Relaxed structures: InGaPAs

Biaxial strain was applied to InGaPAs in the (110) plane. Positive strain is tensile. Indices refer to the conventional cell of the ordered crystal (P-4m2). The atoms and the rest of the lattice relaxed, so that the only stress is the imposed one.

InGaPAs (P-4m2), -1.2% biaxial strain in the (110) plane, relaxed in PBE:
{"group": "C222", "cell": {"a": 5.766, "b": 5.902, "c": 11.605}, "sites": [["As", "4j", 0, 0.5, 0.2694], ["Ga", "4k", 0.25, 0.25, 0.3884], ["In", "4k", 0.25, 0.25, 0.8702], ["P", "2a", 0, 0, 0], ["P", "2d", 0, 0, 0.5]]}

InGaPAs (P-4m2), -2.4% biaxial strain in the (110) plane, relaxed in PBE:
{"group": "C222", "cell": {"a": 5.696, "b": 5.968, "c": 11.464}, "sites": [["As", "4j", 0, 0.5, 0.2697], ["Ga", "4k", 0.25, 0.25, 0.3886], ["In", "4k", 0.25, 0.25, 0.8702], ["P", "2a", 0, 0, 0], ["P", "2d", 0, 0, 0.5]]}

InGaPAs (P-4m2), -3.6% biaxial strain in the (110) plane, relaxed in PBE:
{"group": "C222", "cell": {"a": 5.626, "b": 6.033, "c": 11.323}, "sites": [["As", "4j", 0, 0.5, 0.2699], ["Ga", "4k", 0.25, 0.25, 0.3888], ["In", "4k", 0.25, 0.25, 0.8701], ["P", "2a", 0, 0, 0], ["P", "2d", 0, 0, 0.5]]}

InGaPAs (P-4m2), -3.6% biaxial strain in the (110) plane, other dimensions held, relaxed in PBE:
{"group": "C222", "cell": {"a": 5.626, "b": 5.836, "c": 11.323}, "sites": [["As", "4j", 0, 0.5, 0.2702], ["Ga", "4k", 0.25, 0.25, 0.389], ["In", "4k", 0.25, 0.25, 0.8699], ["P", "2a", 0, 0, 0], ["P", "2d", 0, 0, 0.5]]}
